Relaxed structures: SiC

The amount of N in SiC was varied, by putting it in place of one C atom (site 5 of 7) in cells of 42 and 14 atoms. In each cell the atoms and the lattice relaxed.

N substituting for C (site 5 of 7) in SiC (R3m), 4.76% N, relaxed in PBE (Quantum ESPRESSO):
42
Lattice="-0.0009 5.3499 -0.0006 -4.6346 2.6758 -0.0012 -1.5415 0.89 17.6628" pbc="T T T"
C -1.544 0.891 0.635
N -3.089 3.567 0.629
C -4.634 6.242 0.634
Si -1.546 0.893 2.516
Si -3.091 3.568 2.527
Si -4.636 6.243 2.515
C -3.091 1.792 3.126
C -4.63 4.456 3.126
C -1.554 4.456 3.126
Si -3.088 1.787 5.04
Si -4.629 4.456 5.039
Si -1.547 4.455 5.04
C -1.543 0.891 5.665
C -3.088 3.566 5.673
C -4.633 6.241 5.663
Si -1.543 0.891 7.571
Si -3.089 3.566 7.575
Si -4.634 6.242 7.57
C -4.634 2.675 8.196
C -1.544 2.674 8.197
C -3.09 5.351 8.196
Si -4.632 2.674 10.098
Si -1.541 2.673 10.099
Si -3.087 5.349 10.098
C -3.086 1.782 10.723
C -4.631 4.457 10.725
C -1.542 4.456 10.723
Si -3.088 1.783 12.628
Si -4.633 4.458 12.632
Si -1.543 4.457 12.628
C -1.545 2.675 13.261
C -3.087 5.351 13.26
C -4.634 8.022 13.26
Si -1.544 2.675 15.152
Si -3.086 5.35 15.151
Si -4.633 8.022 15.15
C -1.533 0.895 15.784
C -3.096 3.571 15.784
C -4.632 6.23 15.783
Si -3.067 3.554 17.645
Si -1.561 6.229 17.644
Si -4.632 6.262 17.644

N substituting for C (site 5 of 7) in SiC (R3m), 14.3% N, relaxed in PBE (Quantum ESPRESSO):
14
Lattice="-1.5465 2.6785 0 1.5465 2.6785 0 -1.5465 -0.8928 -17.5284" pbc="T T T"
Si 0 1.786 -17.517
N -1.546 2.679 -16.9
Si -1.546 2.679 -15.034
C -1.546 0.893 -14.478
Si -1.546 0.893 -12.536
C -1.546 2.679 -11.937
Si -1.546 2.679 -10.025
C 0 1.786 -9.41
Si 0 1.786 -7.515
C 0 3.571 -6.881
Si 0 3.571 -4.985
C 0 1.786 -4.342
Si 0 1.786 -2.458
C -1.546 2.679 -1.825
